Relaxed structures: PtPbAsO6

One point defect at a time was put into PtPbAsO6: O vacancy; As interstitial; Pb interstitial. The perfect cell has 27 atoms. Its lattice was held, and the atoms relaxed.

PtPbAsO6 (P312), relaxed in PBEsol:
{"group": "P312", "cell": {"a": 5.094, "c": 5.08}, "sites": [["As", "1f", "2/3", "1/3", 0.5], ["O", "6l", 0.3835, 0.0164, 0.2909], ["Pb", "1a", 0, 0, 0], ["Pt", "1d", "1/3", "2/3", 0.5]]}

A neutral O vacancy in PtPbAsO6 (P312), 27-atom cell, relaxed in PBEsol:
26
Lattice="2.5471 -4.4118 -5.0798 -5.0943 0 -5.0798 2.5471 4.4118 -5.0798" pbc="T T T"
O -1.63 2.823 -11.793
O -1.525 -2.828 -11.62
O 3.13 0.038 -11.646
Pb -0.016 -0.07 -10.144
O -1.103 1.747 -8.804
O 1.606 2.695 -8.775
O -0.788 -1.889 -8.671
O -3.144 0.028 -8.73
O 1.819 0.102 -8.564
O 1.528 -2.843 -8.5
Pt -2.484 -1.525 -7.695
As 2.579 1.536 -7.693
Pt -0.066 2.849 -7.67
As -2.616 1.42 -7.636
Pt 2.559 -1.423 -7.532
As 0.095 -2.828 -7.37
O -1.802 0.058 -6.679
O -1.546 -2.919 -6.625
O -1.715 2.708 -6.645
O 3.168 0.161 -6.539
O 1.138 1.894 -6.489
O 0.914 -1.623 -6.378
Pb 2.525 4.302 -5.142
Pb 0 0.133 -4.999
O 1.55 -2.864 -3.636
O 1.553 2.661 -3.612

A neutral O vacancy in PtPbAsO6 (P312), 27-atom cell, relaxed in r2SCAN:
26
Lattice="2.5476 -4.4126 -5.0418 -5.0952 0 -5.0418 2.5476 4.4126 -5.0418" pbc="T T T"
O -1.675 2.814 -11.712
O 3.173 0.059 -11.553
O -1.519 -2.823 -11.546
Pb -0.037 -0.086 -10.06
Pb -2.479 4.323 -10.097
O -3.147 0.029 -8.65
O -1.102 1.681 -8.709
O 1.616 2.711 -8.724
O -0.783 -1.901 -8.575
O 1.833 0.115 -8.543
O 1.509 -2.843 -8.441
As 2.569 1.538 -7.663
Pt -2.496 -1.532 -7.615
As -2.609 1.419 -7.581
Pt -0.071 2.875 -7.625
Pt 2.565 -1.418 -7.497
As 0.106 -2.824 -7.282
O -1.842 0.068 -6.582
O -1.728 2.722 -6.609
O -1.529 -2.937 -6.549
O 3.165 0.184 -6.513
O 1.102 1.834 -6.497
O 0.91 -1.602 -6.333
Pb 0.002 0.146 -4.959
O 1.532 -2.857 -3.621
O 1.57 2.643 -3.603

A neutral As interstitial in PtPbAsO6 (P312), 27-atom cell, relaxed in PBEsol:
28
Lattice="2.5471 -4.4118 -5.0798 -5.0943 0 -5.0798 2.5471 4.4118 -5.0798" pbc="T T T"
O -1.553 -2.712 -11.835
O -1.717 2.795 -11.423
O 0.926 1.572 -11.222
Pb -0.354 -0.309 -10.241
As 2.355 1.53 -10.164
O 1.554 -2.632 -9.129
O 1.799 0.272 -8.779
O -0.993 1.495 -8.769
O -1.122 -1.896 -8.678
O -3.163 -0.051 -8.614
O 4.116 1.439 -8.244
As 0.15 -2.969 -8.092
Pt 2.542 -1.419 -7.865
Pt -0.005 2.962 -7.866
As -2.526 1.478 -7.75
Pt -2.569 -1.466 -7.378
As 2.555 1.542 -7.35
O 0.762 -1.65 -6.97
O 0.708 -4.247 -6.948
O -1.699 2.891 -6.884
O 0.942 1.777 -6.618
O 2.842 0.006 -6.47
O -1.896 0.22 -6.539
Pb 0.177 0.149 -5.269
Pb 2.544 -4.258 -5.1
O -3.12 0.05 -3.932
O 1.674 2.653 -3.827
O -0.718 -1.664 -3.633

A neutral Pb interstitial in PtPbAsO6 (P312), 27-atom cell, relaxed in PBEsol:
{"group": "R32", "cell": {"a": 8.824, "c": 15.239}, "sites": [["As", "3b", 0, 0, 0.5], ["As", "6c", 0, 0, 0.1925], ["O", "18f", 0.0553, 0.8571, 0.2542], ["O", "18f", 0.0886, 0.197, 0.8821], ["O", "18f", 0.0887, 0.8851, 0.5659], ["Pb", "3a", 0, 0, 0], ["Pb", "9d", 0, 0.3587, 0], ["Pt", "9e", 0, 0.6613, 0.5]]}

A neutral Pb interstitial in PtPbAsO6 (P312), 27-atom cell, relaxed in r2SCAN:
{"group": "R32", "cell": {"a": 8.825, "c": 15.126}, "sites": [["As", "3b", 0, 0, 0.5], ["As", "6c", 0, 0, 0.1937], ["O", "18f", 0.0552, 0.8583, 0.2549], ["O", "18f", 0.0869, 0.1949, 0.8814], ["O", "18f", 0.0886, 0.8866, 0.5658], ["Pb", "3a", 0, 0, 0], ["Pb", "9d", 0, 0.3588, 0], ["Pt", "9e", 0, 0.6614, 0.5]]}
